Relaxed structures: PtO2

In PtO2, every Pt atom was replaced by Ti, Zr or Hf. Each began in the structure of PtO2, and the atoms and the lattice relaxed within its symmetry.

PtO2 (Pa-3), relaxed in r2SCAN (our DFT code):
{"group": "Pa-3", "cell": {"a": 4.919}, "sites": [["O", "8c", 0.1558, 0.6558, 0.8442], ["Pt", "4a", 0, 0, 0]]}

PtO2 (Pa-3), relaxed in LDA (GPAW):
{"group": "Pa-3", "cell": {"a": 4.841}, "sites": [["O", "8c", 0.1556, 0.6556, 0.8444], ["Pt", "4a", 0, 0, 0]]}

PtO2 (Pa-3), relaxed in vdW-DF3-opt2 (Quantum ESPRESSO):
{"group": "Pa-3", "cell": {"a": 4.935}, "sites": [["O", "8c", 0.1534, 0.6534, 0.8466], ["Pt", "4a", 0, 0, 0]]}

PtO2 (Pa-3), relaxed in HSE06 (our DFT code):
{"group": "Pa-3", "cell": {"a": 4.886}, "sites": [["O", "8c", 0.157, 0.657, 0.843], ["Pt", "4a", 0, 0, 0]]}

PtO2 (Pa-3), relaxed in HISS (our DFT code):
{"group": "Pa-3", "cell": {"a": 4.858}, "sites": [["O", "8c", 0.1567, 0.6567, 0.8433], ["Pt", "4a", 0, 0, 0]]}

TiO2 (Pa-3), unstable to distortion according to a learned potential, relaxed in vdW-DF3-opt2 (Quantum ESPRESSO):
{"group": "Pa-3", "cell": {"a": 4.863}, "sites": [["O", "8c", 0.1586, 0.6586, 0.8414], ["Ti", "4a", 0, 0, 0]]}

TiO2 (Pa-3), unstable to distortion according to a learned potential, relaxed in HISS (our DFT code):
{"group": "Pa-3", "cell": {"a": 4.819}, "sites": [["O", "8c", 0.1605, 0.6605, 0.8395], ["Ti", "4a", 0, 0, 0]]}

ZrO2 (Fm-3m), unstable to distortion according to a learned potential, relaxed in vdW-DF3-opt2 (Quantum ESPRESSO):
{"group": "Fm-3m", "cell": {"a": 5.097}, "sites": [["O", "8c", 0.25, 0.25, 0.25], ["Zr", "4a", 0, 0, 0]]}

ZrO2 (Fm-3m), unstable to distortion according to a learned potential, relaxed in HISS (our DFT code):
{"group": "Fm-3m", "cell": {"a": 5.059}, "sites": [["O", "8c", 0.25, 0.25, 0.25], ["Zr", "4a", 0, 0, 0]]}

HfO2 (Pa-3), unstable to distortion according to a learned potential, relaxed in LDA (GPAW):
{"group": "Pa-3", "cell": {"a": 5.104}, "sites": [["Hf", "4a", 0, 0, 0], ["O", "8c", 0.1694, 0.6694, 0.8306]]}

HfO2 (Pa-3), unstable to distortion according to a learned potential, relaxed in vdW-DF3-opt2 (Quantum ESPRESSO):
{"group": "Pa-3", "cell": {"a": 5.155}, "sites": [["Hf", "4a", 0, 0, 0], ["O", "8c", 0.1665, 0.6665, 0.8335]]}

HfO2 (Pa-3), unstable to distortion according to a learned potential, relaxed in HISS (our DFT code):
{"group": "Pa-3", "cell": {"a": 5.148}, "sites": [["Hf", "4a", 0, 0, 0], ["O", "8c", 0.1691, 0.6691, 0.8309]]}

HfO2 (Pa-3), unstable to distortion according to a learned potential, relaxed in optB88-vdW (CP2K):
{"group": "Pa-3", "cell": {"a": 5.15}, "sites": [["Hf", "4a", 0, 0, 0], ["O", "8c", 0.1703, 0.6703, 0.8297]]}

HfO2 (Pa-3), held on the lattice of PtO2, relaxed in r2SCAN (our DFT code):
{"group": "Pa-3", "cell": {"a": 4.919}, "sites": [["Hf", "4a", 0, 0, 0], ["O", "8c", 0.1599, 0.6599, 0.8401]]}

HfO2 (Pa-3), held on the lattice of PtO2, relaxed in vdW-DF3-opt2 (Quantum ESPRESSO):
{"group": "Pa-3", "cell": {"a": 4.935}, "sites": [["Hf", "4a", 0, 0, 0], ["O", "8c", 0.1594, 0.6594, 0.8406]]}

HfO2 (Pa-3), held on the lattice of PtO2, relaxed in HSE06 (our DFT code):
{"group": "Pa-3", "cell": {"a": 4.886}, "sites": [["Hf", "4a", 0, 0, 0], ["O", "8c", 0.1601, 0.6601, 0.8399]]}

HfO2 (Pa-3), held on the lattice of PtO2, relaxed in HISS (our DFT code):
{"group": "Pa-3", "cell": {"a": 4.86}, "sites": [["Hf", "4a", 0, 0, 0], ["O", "8c", 0.1597, 0.6597, 0.8403]]}
